Crystal record: Mg3CdZn4S8 (P3m1)

The starting structure is that of ZnS (P6_3mc), with 3/8 of the Zn replaced by Mg and 1/8 of the Zn replaced by Cd in one ordered arrangement.

How was it computed?
We optimised the atoms and lattice with plane-wave r2SCAN in our DFT code, keeping the symmetry. We then ran the hybrid HSE06 (VASP) on the result.

Computing times, on virtual CPUs of a shared AMD EPYC server
Method | k-points | One run
r2SCAN (our DFT code) | 7×7×1 | 69 s on 1 CPU
SCAN+rVV10 (VASP) | 7×7×1 | not given
HSE06 (VASP) | 4×4×1 | not given
DD-r2SCANH (our DFT code) | 4×4×1 | 91 s on 2 CPUs
One run is the wall time to compute the 16-atom cell from scratch, at fixed geometry with those k-points, plus any analysis of its bands, orbitals and charges, which differs between methods. One run of DD-r2SCANH (our DFT code) leaves out the run for its permittivity. Semilocal runs correct the energies, forces and stresses of HSE06 (VASP) for a coarse k-mesh, and a single run's time leaves them out.

The formation energy's elemental references include the S8 molecule. For the thermal conductivity, force constants were fitted to randomly displaced supercells, with k-meshes of their own, for the phonons' Boltzmann equation with three-phonon, four-phonon and isotope scattering. The crystal is perfect, ordered and at its 0 K volume, and conduction and scattering by electrons are left out. With r2SCAN or PBEsol, half of about 90 measured crystals came within a fifth and nine in ten within a factor of 2, not counting the softest and most anharmonic, for which no value is given. A random alloy can conduct several times less than an ordered one, and tens of times less if its masses differ widely. A learned potential lacks long-range dipole forces, and is typically 10 to 25% from DFT. The HSE06 k-mesh is coarse, which can put its gap about 0.05 eV off.

What does the calculation predict?
Property | r2SCAN | HSE06
Band gap (eV) | 2.30 | 2.91
Formation energy (eV/atom) | −1.205 | n/a
Volume per atom (Å³) | 21.41 | n/a
Mean lattice thermal conductivity at 300 K (W/(m K)) | 9.26 | n/a

In r2SCAN the gap is direct; the valence edge is mainly S p; the conduction edge is mainly Zn s and S s. The hybrid DD-r2SCANH in our DFT code disagrees on the band gap, giving 3.64 eV.

What is known of its stability?
At 0 K, r2SCAN finds no imaginary vibration at the zone centre, though PBEsol in the program VASP finds a vibration that is very soft or unstable.

Where are the atoms?
The crystal is trigonal (P3m1). Its primitive cell in POSCAR format:
Mg3CdZn4S8
1.0
3.9188 0 0
-1.9594 3.3937 0
0 0 25.7527
Mg S Zn Cd
3 8 4 1
Direct
0.3333 0.6667 0.1288
0 0 0.9999
0.3333 0.6667 0.3762
0 0 0.5908
0.6667 0.3333 0.9668
0.3333 0.6667 0.224
0.6667 0.3333 0.3435
0.3333 0.6667 0.8477
0.3333 0.6667 0.4714
0.6667 0.3333 0.709
0 0 0.095
0.6667 0.3333 0.8761
0.6667 0.3333 0.253
0 0 0.5002
0.6667 0.3333 0.6186
0.3333 0.6667 0.7493